Tetragonal Y3ZnHgIn from first principles

This crystal was modelled from Y3Zn2Ga (P4/mmm) by replacing Ga by In, then replacing 50% of the Zn by Hg in an ordered pattern.

Method
r2SCAN: meta-GGA DFT (our DFT code), gave the structure
HSE06: hybrid DFT (our DFT code), relaxed for itself
PBEsol: plane-wave DFT (our DFT code), relaxed for itself
PET-OMat-S: machine-learned potential, relaxed for itself

Computing times, on virtual CPUs of a shared AMD EPYC server
Method | k-points | One run
r2SCAN (our DFT code) | 6×6×6 | 1.9 min on 1 CPU
r2SCAN (VASP) | 6×6×6 | not given
PBEsol (our DFT code) | 6×6×6 | 60 s on 1 CPU
r2SCAN+SOC (our DFT code) | 6×6×6 | 84 s on 4 CPUs
HSE06 (our DFT code) | 6×6×6 | 67 s on 12 CPUs
HSE12s (our DFT code) | 6×6×6 | 3.1 min on 12 CPUs
PET-OMat-S | n/a | under 1 s on 1 CPU
One run is the wall time to compute the 12-atom cell from scratch, at fixed geometry with those k-points, plus any analysis of its bands, orbitals and charges, which differs between methods.

HSE06 tends to make a metal's bands too wide and its moments too large, so a GGA is often nearer to measurement. The density of states is a broadened average over interpolated bands, and can be 20% or more from the value at the Fermi level itself.

Structure
{"space_group": "I4/mmm (No. 139)", "abc_angstrom": [5.138, 5.138, 22.702], "angles": [90, 90, 90], "sites": [["Hg", "4e", 0, 0, 0.3276], ["Zn", "4e", 0, 0, 0.1706], ["In", "2b", 0, 0, 0.5], ["In", "2a", 0, 0, 0], ["Y", "4d", 0, 0.5, 0.25], ["Y", "8g", 0, 0.5, 0.0891]]}

Stability
At 0 K, r2SCAN finds no imaginary vibration at the zone centre. Its r2SCAN energy of mixing from Y3Zn2In and Y3Hg2In in the P4/mmm structure is +10 meV/atom.

Properties
Formation energy (eV/atom): r2SCAN gives −0.541, HSE06 gives −0.544, PBEsol gives −0.504, PET-OMat-S gives −0.463
Volume per atom (Å³): r2SCAN gives 24.97, HSE06 gives 25.18, PBEsol gives 24.11, PET-OMat-S gives 25.25
Bulk modulus (GPa): PBEsol gives 69, PET-OMat-S gives 59
Density of states within 0.4 eV of E_F (states/eV per atom): r2SCAN gives 0.68, HSE06 gives 0.56, PBEsol gives 0.80
Shear modulus (GPa): PBEsol gives 29, PET-OMat-S gives 25
Debye temperature from elasticity (K): PBEsol gives 227, PET-OMat-S gives 212

It has no band gap in r2SCAN, and the states at the Fermi level are mainly Y d. It has none in HSE06 or HSE12s either.